Computed properties of LaAuSe2 (Pc)

LaAuSe2 was modelled from LaAuS2 (Pc) by replacing S by Se.

How was it computed?
The geometry is from r2SCAN (VASP, 520 eV cutoff) under symmetry constraints. Values from the hybrid HSE06 (VASP) and PBEsol (VASP) follow a separate relaxation.

Computing times, on virtual CPUs of a shared Intel Xeon server
Method | k-points | One run
r2SCAN (VASP) | 8×3×5 | 2.7 min on 6 CPUs
PBEsol (VASP) | 8×3×5 | 7.1 min on 1 CPU
MS2 (VASP) | 8×3×5 | 8.3 min on 2 CPUs
HSE06 (VASP) | 4×2×3 | 6.3 min on 16 CPUs
revM06 (VASP) | 4×2×3 | 4.5 min on 16 CPUs
One run is the wall time to compute the 8-atom cell from scratch, at fixed geometry with those k-points, plus any analysis of its bands, orbitals and charges, which differs between methods. Semilocal runs correct the energies, forces and stresses of HSE06 (VASP) for a coarse k-mesh, and a single run's time leaves them out.

The HSE06 k-mesh is coarse, which can put its gap about 0.05 eV off.

Where are the atoms?
The crystal is monoclinic (Pc). Its primitive cell in extended XYZ format, in Å:
8
Lattice="4.6284 0 -0.0341 0 9.376 0 -4.6598 0 5.8616" pbc="T T T"
Se -2.37 3.177 5.521
Se -0.04 6.199 2.59
Se -0.011 0.663 3.105
Se 2.319 8.713 0.174
La 0.012 1.304 0.201
La -2.318 8.072 3.132
Au 1.154 4.637 1.193
Au -1.176 4.739 4.124

What is known of its stability?
At 0 K, PBEsol finds a vibration that is very soft or unstable.

What does the calculation predict?
Property | Method and value
Band gap (eV) | r2SCAN gives 1.91, HSE06 gives 2.48, PBEsol gives 1.51
Formation energy (eV/atom) | r2SCAN gives −1.419, HSE06 gives −1.421, PBEsol gives −1.146
Volume per atom (Å³) | r2SCAN gives 31.61, HSE06 gives 32.15, PBEsol gives 30.00
Harmonic-mean electron mass (m_e) | r2SCAN gives 0.597, PBEsol gives 0.576

In r2SCAN the gap is indirect; the valence edge is mainly Se p and Au d. revM06 typically makes a semiconductor's gap 1.3 eV too wide. The hybrid revM06 in the program VASP disagrees on the band gap, giving 3.94 eV. OptPBE-vdW in the program VASP disagrees on the harmonic-mean electron mass, giving 0.763 m_e. r2SCAN in the program GPAW has no result, as it didn't converge within the allowed steps.